Relaxed structures: Rb2Se

Biaxial strain was applied to Rb2Se in the (001) plane. Positive strain is tensile. The atoms and the rest of the lattice relaxed, so that the only stress is the imposed one.

Rb2Se (Fm-3m), relaxed in WC (ABINIT):
{"group": "Fm-3m", "cell": {"a": 7.989}, "sites": [["Rb", "8c", 0.25, 0.25, 0.25], ["Se", "4a", 0, 0, 0]]}

Rb2Se (Fm-3m), relaxed in revTPSS (VASP):
{"group": "Fm-3m", "cell": {"a": 8.1}, "sites": [["Rb", "8c", 0.25, 0.25, 0.25], ["Se", "4a", 0, 0, 0]]}

Rb2Se (Fm-3m), -0.75% biaxial strain in the (001) plane, relaxed in r2SCAN (VASP):
{"group": "I4/mmm", "cell": {"a": 5.651, "c": 8.101}, "sites": [["Rb", "4d", 0, 0.5, 0.25], ["Se", "2a", 0, 0, 0]]}

Rb2Se (Fm-3m), -0.75% biaxial strain in the (001) plane, relaxed in PBEsol (GPAW):
{"group": "I4/mmm", "cell": {"a": 5.573, "c": 7.986}, "sites": [["Rb", "4d", 0, 0.5, 0.25], ["Se", "2a", 0, 0, 0]]}

Rb2Se (Fm-3m), -0.75% biaxial strain in the (001) plane, relaxed in revTPSS (VASP):
{"group": "I4/mmm", "cell": {"a": 5.685, "c": 8.143}, "sites": [["Rb", "4d", 0, 0.5, 0.25], ["Se", "2a", 0, 0, 0]]}

Rb2Se (Fm-3m), -1.5% biaxial strain in the (001) plane, relaxed in r2SCAN (VASP):
{"group": "I4/mmm", "cell": {"a": 5.608, "c": 8.15}, "sites": [["Rb", "4d", 0, 0.5, 0.25], ["Se", "2a", 0, 0, 0]]}

Rb2Se (Fm-3m), -1.5% biaxial strain in the (001) plane, relaxed in PBEsol (GPAW):
{"group": "I4/mmm", "cell": {"a": 5.531, "c": 8.032}, "sites": [["Rb", "4d", 0, 0.5, 0.25], ["Se", "2a", 0, 0, 0]]}

Rb2Se (Fm-3m), -1.5% biaxial strain in the (001) plane, relaxed in revTPSS (VASP):
{"group": "I4/mmm", "cell": {"a": 5.642, "c": 8.187}, "sites": [["Rb", "4d", 0, 0.5, 0.25], ["Se", "2a", 0, 0, 0]]}

Rb2Se (Fm-3m), -2.25% biaxial strain in the (001) plane, relaxed in r2SCAN (VASP):
{"group": "I4/mmm", "cell": {"a": 5.566, "c": 8.2}, "sites": [["Rb", "4d", 0, 0.5, 0.25], ["Se", "2a", 0, 0, 0]]}

Rb2Se (Fm-3m), -2.25% biaxial strain in the (001) plane, relaxed in PBEsol (GPAW):
{"group": "I4/mmm", "cell": {"a": 5.489, "c": 8.079}, "sites": [["Rb", "4d", 0, 0.5, 0.25], ["Se", "2a", 0, 0, 0]]}

Rb2Se (Fm-3m), -2.25% biaxial strain in the (001) plane, relaxed in WC (ABINIT):
{"group": "I4/mmm", "cell": {"a": 5.522, "c": 8.116}, "sites": [["Rb", "4d", 0, 0.5, 0.25], ["Se", "2a", 0, 0, 0]]}

Rb2Se (Fm-3m), -2.25% biaxial strain in the (001) plane, relaxed in revTPSS (VASP):
{"group": "I4/mmm", "cell": {"a": 5.599, "c": 8.232}, "sites": [["Rb", "4d", 0, 0.5, 0.25], ["Se", "2a", 0, 0, 0]]}

Rb2Se (Fm-3m), -2.25% biaxial strain in the (001) plane, other dimensions held, relaxed in r2SCAN (VASP):
{"group": "I4/mmm", "cell": {"a": 5.566, "c": 8.052}, "sites": [["Rb", "4d", 0, 0.5, 0.25], ["Se", "2a", 0, 0, 0]]}

Rb2Se (Fm-3m), -2.25% biaxial strain in the (001) plane, other dimensions held, relaxed in PBEsol (GPAW):
{"group": "I4/mmm", "cell": {"a": 5.489, "c": 7.941}, "sites": [["Rb", "4d", 0, 0.5, 0.25], ["Se", "2a", 0, 0, 0]]}

Rb2Se (Fm-3m), -2.25% biaxial strain in the (001) plane, other dimensions held, relaxed in revTPSS (VASP):
{"group": "I4/mmm", "cell": {"a": 5.599, "c": 8.1}, "sites": [["Rb", "4d", 0, 0.5, 0.25], ["Se", "2a", 0, 0, 0]]}
